Relaxed structures: ZnSnAsSb

A uniaxial stress strained ZnSnAsSb along [1-100]. Positive strain is tensile. Indices refer to the conventional cell of the ordered crystal (R3m). The atoms and the rest of the lattice relaxed, so that the only stress is the imposed one.

ZnSnAsSb (R3m), -2% uniaxial strain along [1-100], relaxed in PBEsol:
{"group": "Cm", "cell": {"a": 7.228, "b": 4.291, "c": 7.464, "beta": 108.35}, "sites": [["As", "2a", 0.1336, 0, 0.4069], ["Sb", "2a", 0.115, 0.5, 0.8468], ["Sn", "2a", 0.0152, 0, 0.041], ["Zn", "2a", 0.4863, 0, 0.4553]]}

ZnSnAsSb (R3m), -1% uniaxial strain along [1-100], relaxed in PBEsol:
{"group": "Cm", "cell": {"a": 7.301, "b": 4.274, "c": 7.471, "beta": 108.78}, "sites": [["As", "2a", 0.1347, 0, 0.4071], ["Sb", "2a", 0.1154, 0.5, 0.8471], ["Sn", "2a", 0.0143, 0, 0.0406], ["Zn", "2a", 0.4856, 0, 0.4551]]}

ZnSnAsSb (R3m), +1% uniaxial strain along [1-100], relaxed in PBEsol:
{"group": "Cm", "cell": {"a": 7.449, "b": 4.243, "c": 7.483, "beta": 109.59}, "sites": [["As", "2a", 0.3632, 0.5, 0.5923], ["Sb", "2a", 0.3837, 0, 0.1523], ["Sn", "2a", 0.4873, 0.5, 0.9601], ["Zn", "2a", 0.0157, 0.5, 0.5453]]}

ZnSnAsSb (R3m), +2% uniaxial strain along [1-100], relaxed in PBEsol:
{"group": "Cm", "cell": {"a": 7.523, "b": 4.229, "c": 7.488, "beta": 109.98}, "sites": [["As", "2a", 0.1376, 0, 0.408], ["Sb", "2a", 0.1168, 0.5, 0.848], ["Sn", "2a", 0.0119, 0, 0.0395], ["Zn", "2a", 0.4837, 0, 0.4546]]}

ZnSnAsSb (R3m), +2% uniaxial strain along [1-100], other dimensions held, relaxed in PBEsol:
{"group": "Cm", "cell": {"a": 7.522, "b": 4.258, "c": 7.495, "beta": 109.55}, "sites": [["As", "2a", 0.1363, 0, 0.4073], ["Sb", "2a", 0.1179, 0.5, 0.8486], ["Sn", "2a", 0.0126, 0, 0.0394], ["Zn", "2a", 0.4832, 0, 0.4547]]}
